Relaxed structures: SnTe2

In SnTe2, every Sn atom was replaced by Ti, Hf or Pt. Each began in the structure of SnTe2, and the atoms and the lattice relaxed within its symmetry.

TiTe2 (Fd-3m), relaxed in LDA:
{"group": "Fd-3m", "origin": 2, "cell": {"a": 10.694}, "sites": [["Te", "32e", 0.0046, 0.0046, 0.2454], ["Ti", "16d", 0, 0, 0.5]]}

HfTe2 (Fd-3m), relaxed in LDA:
{"group": "Fd-3m", "origin": 2, "cell": {"a": 11.12}, "sites": [["Hf", "16c", 0, 0, 0], ["Te", "32e", 0.0055, 0.0055, 0.7445]]}

PtTe2 (Fd-3m), relaxed in LDA:
{"group": "Fd-3m", "origin": 2, "cell": {"a": 10.986}, "sites": [["Pt", "16d", 0, 0, 0.5], ["Te", "32e", 0.0084, 0.0084, 0.7416]]}

PtTe2 (Fd-3m), held on the lattice of SnTe2, relaxed in LDA:
{"group": "Fd-3m", "origin": 2, "cell": {"a": 11.238}, "sites": [["Pt", "16d", 0, 0, 0.5], ["Te", "32e", 0.0127, 0.0127, 0.7373]]}
